Relaxed structures: Sc4InAl2GaN8

In Sc4InAl2GaN8, one Al atom in 4 was replaced by Si, Zn or Ge. All runs used one cell of 32 atoms, in which the atoms and the lattice relaxed.

Si substituting for Al in Sc4InAl2GaN8 (P2/m), 1 in 4, relaxed in PBEsol (doubtful: the cells may differ in a second way, such as a distortion that only some of them made, so their differences needn't come from the stated change):
32
Lattice="0 -6.1507 0 5.4071 -3.0753 0.0308 -1.7443 3.0753 10.1407" pbc="T T T"
Sc 2.701 -4.607 0.016
Sc 2.701 -1.544 0.016
Ga 5.386 -6.151 0.056
N 1.867 -3.075 1.309
N 4.421 -7.547 1.41
N 1.928 -6.151 1.362
N 4.421 -4.754 1.41
Si 3.474 -6.151 2.424
Sc 0.876 -4.599 2.496
Al 3.632 -3.075 2.521
Sc 0.876 -1.552 2.496
N 2.885 -4.715 3.607
N 2.885 -1.436 3.607
N -0.067 0 3.727
N 0.101 -3.075 3.836
In 1.833 -6.151 5.075
Sc -0.856 -4.599 5.056
In 1.858 -3.075 5.114
Sc -0.856 -1.552 5.056
N 3.723 -6.151 6.436
N 3.699 -3.075 6.41
N 0.832 -4.639 6.53
N 0.832 -1.511 6.53
Al 0.059 -3.075 7.614
Al 0.006 0 7.61
Sc 2.745 -4.61 7.66
Sc 2.745 -1.541 7.66
N 1.776 -3.075 8.857
N -0.845 -1.513 8.884
N 1.883 0 8.939
N -0.845 1.513 8.884
Ga 3.673 -6.151 9.994

Zn substituting for Al in Sc4InAl2GaN8 (P2/m), 1 in 4, relaxed in PBEsol:
32
Lattice="0.0003 -6.1857 -0.0006 5.3997 -3.0931 0.023 -1.7561 3.0939 10.1434" pbc="T T T"
Sc 2.7 -7.727 0.03
Ga 0.039 -6.181 0.025
Ga 5.391 -6.182 0.04
Sc 2.7 -4.634 0.03
N 4.529 -7.801 1.231
N 4.527 -4.557 1.233
N 1.772 -6.18 1.251
N 1.834 -3.087 1.304
Zn 3.607 -6.18 2.532
Sc 0.886 -4.63 2.511
Al 3.604 -3.088 2.547
Sc 0.886 -1.545 2.511
N 2.77 -4.565 3.728
N 2.771 -1.612 3.727
N -0.07 0.005 3.749
N -0.018 -3.088 3.798
Sc 4.502 -4.639 5.099
In 1.804 -3.088 5.138
Sc 4.501 -1.538 5.099
In 1.809 0.005 5.085
N 3.682 -6.181 6.433
N 0.811 -4.633 6.508
N 3.706 -3.088 6.461
N 0.809 -1.545 6.509
Sc 2.727 -4.638 7.689
Al 0.005 -3.094 7.653
Sc 2.725 -1.537 7.689
Al 0.018 0.004 7.653
N 1.718 0.006 8.836
N 1.775 -3.087 8.882
N -0.87 -1.542 8.88
N -0.866 1.566 8.875

Ge substituting for Al in Sc4InAl2GaN8 (P2/m), 1 in 4, relaxed in PBEsol:
32
Lattice="0 -6.1875 0 5.4085 -3.0938 0.0197 -1.7658 3.0938 10.152" pbc="T T T"
N 4.508 -7.771 1.283
N 1.851 -6.188 1.294
N 4.508 -4.604 1.283
N 1.836 -3.094 1.284
Ge 3.603 -6.188 2.52
Sc 0.895 -4.639 2.494
Al 3.636 -3.094 2.524
Sc 0.895 -1.549 2.494
N 2.818 -4.628 3.669
N 2.818 -1.56 3.669
N -0.042 -3.094 3.756
N -0.054 0 3.751
In 1.821 -3.094 5.121
Sc -0.875 -1.543 5.091
In 1.814 0 5.101
Sc -0.875 1.543 5.091
N 3.699 -6.188 6.427
N 3.703 -3.094 6.432
N 0.819 -4.644 6.511
N 0.819 -1.544 6.511
Al 0.021 -3.094 7.647
Al 0.02 0 7.646
Sc 2.74 -4.64 7.678
Sc 2.74 -1.548 7.678
N 1.782 -3.094 8.875
N -0.857 -1.539 8.875
N 1.787 0 8.872
N -0.857 1.539 8.875
Ga -1.732 0 10.137
Ga 3.629 0 10.133
Sc 0.937 -1.545 10.154
Sc 0.937 1.545 10.154
